Cubic In3Au from first principles

This crystal was built from In3Ga (Fm-3m) by replacing Ga by Au.

Method
Structure relaxed by PBEsol in the program Quantum ESPRESSO. Relaxed separately: the machine-learned potential PET-OMat-S and LDA (VASP).

Computing times, on virtual CPUs of a shared server
Method | k-points | One run
PBEsol (Quantum ESPRESSO) | 9×9×9 | 66 s on 2 CPUs
LDA (VASP) | 9×9×9 | not given
MS2 (GPAW) | 9×9×9 | not given
PET-OMat-S | n/a | under 1 s on 1 CPU
One run is the wall time to compute the 4-atom cell from scratch, at fixed geometry with those k-points, plus any analysis of its bands, orbitals and charges, which differs between methods.

A machine-learned potential finds that this structure, once disturbed, distorts and gains at least 111 meV per atom. The density of states is a broadened average over interpolated bands, and can be 20% or more from the value at the Fermi level itself. The Fermi velocity is from interpolated bands, which at times puts it 10 to 20% too low.

Structure
data_In3Au
_symmetry_space_group_name_H-M 'Fm-3m'
_symmetry_Int_Tables_number 225
_cell_length_a 7.143
_cell_length_b 7.143
_cell_length_c 7.143
_cell_angle_alpha 90
_cell_angle_beta 90
_cell_angle_gamma 90
loop_
_atom_site_label
_atom_site_fract_x
_atom_site_fract_y
_atom_site_fract_z
Au1 0 0 0
In1 0.25 0.25 0.25
In2 0 0 0.5

Stability
At 0 K, PET-OMat-S finds almost no stiffness against one strain.

Properties
Property | PBEsol | PET-OMat-S | LDA
Formation energy (eV/atom) | 0.010 | −0.006 | 0.013
Volume per atom (Å³) | 22.78 | 25.15 | 22.08
Density of states at E_F (states/eV per atom) | 0.40 | n/a | 0.39
Highest phonon at Γ (cm⁻¹) | n/a | 76 | n/a
Mean Fermi velocity (10⁵ m/s) | 11.3 | n/a | 11.4

It has no band gap in PBEsol, and the states at the Fermi level are mainly In p and In s. Local-orbital PBE in the program SIESTA disagrees on the highest TO phonon at Γ, giving 101 cm⁻¹.